Relaxed structures: La8IrRuZn6

Hydrostatic pressure was applied to La8IrRuZn6. The atoms and the lattice relaxed at each pressure.

La8IrRuZn6 (Cmmm), at 1 GPa, relaxed in r2SCAN (VASP):
{"group": "Cmmm", "cell": {"a": 7.337, "b": 14.811, "c": 7.334}, "sites": [["Ir", "2a", 0, 0, 0], ["La", "16r", 0.2494, 0.1198, 0.2502], ["Ru", "2c", 0, 0.5, 0.5], ["Zn", "2b", 0, 0.5, 0], ["Zn", "2d", 0, 0, 0.5], ["Zn", "4i", 0, 0.2554, 0], ["Zn", "4j", 0, 0.2479, 0.5]]}

La8IrRuZn6 (Cmmm), at 1 GPa, relaxed in PBEsol (VASP):
{"group": "Cmmm", "cell": {"a": 7.218, "b": 14.605, "c": 7.224}, "sites": [["Ir", "2a", 0, 0, 0], ["La", "16r", 0.2499, 0.12, 0.2504], ["Ru", "2c", 0, 0.5, 0.5], ["Zn", "2b", 0, 0.5, 0], ["Zn", "2d", 0, 0, 0.5], ["Zn", "4i", 0, 0.2546, 0], ["Zn", "4j", 0, 0.2471, 0.5]]}

La8IrRuZn6 (Cmmm), at 2 GPa, relaxed in r2SCAN (VASP):
{"group": "Cmmm", "cell": {"a": 7.302, "b": 14.731, "c": 7.298}, "sites": [["Ir", "2a", 0, 0, 0], ["La", "16r", 0.2495, 0.1201, 0.2502], ["Ru", "2c", 0, 0.5, 0.5], ["Zn", "2b", 0, 0.5, 0], ["Zn", "2d", 0, 0, 0.5], ["Zn", "4i", 0, 0.2553, 0], ["Zn", "4j", 0, 0.248, 0.5]]}

La8IrRuZn6 (Cmmm), at 2 GPa, relaxed in PBEsol (VASP):
{"group": "Cmmm", "cell": {"a": 7.184, "b": 14.531, "c": 7.191}, "sites": [["Ir", "2a", 0, 0, 0], ["La", "16r", 0.25, 0.1202, 0.2504], ["Ru", "2c", 0, 0.5, 0.5], ["Zn", "2b", 0, 0.5, 0], ["Zn", "2d", 0, 0, 0.5], ["Zn", "4i", 0, 0.2544, 0], ["Zn", "4j", 0, 0.2471, 0.5]]}

La8IrRuZn6 (Cmmm), at 3 GPa, relaxed in r2SCAN (VASP):
{"group": "Cmmm", "cell": {"a": 7.269, "b": 14.655, "c": 7.262}, "sites": [["Ir", "2a", 0, 0, 0], ["La", "16r", 0.2495, 0.1204, 0.2503], ["Ru", "2c", 0, 0.5, 0.5], ["Zn", "2b", 0, 0.5, 0], ["Zn", "2d", 0, 0, 0.5], ["Zn", "4i", 0, 0.2553, 0], ["Zn", "4j", 0, 0.248, 0.5]]}

La8IrRuZn6 (Cmmm), at 3 GPa, relaxed in PBEsol (VASP):
{"group": "Cmmm", "cell": {"a": 7.152, "b": 14.463, "c": 7.158}, "sites": [["Ir", "2a", 0, 0, 0], ["La", "16r", 0.2499, 0.3795, 0.2505], ["Ru", "2c", 0, 0.5, 0.5], ["Zn", "2b", 0, 0.5, 0], ["Zn", "2d", 0, 0, 0.5], ["Zn", "4i", 0, 0.2542, 0], ["Zn", "4j", 0, 0.2471, 0.5]]}
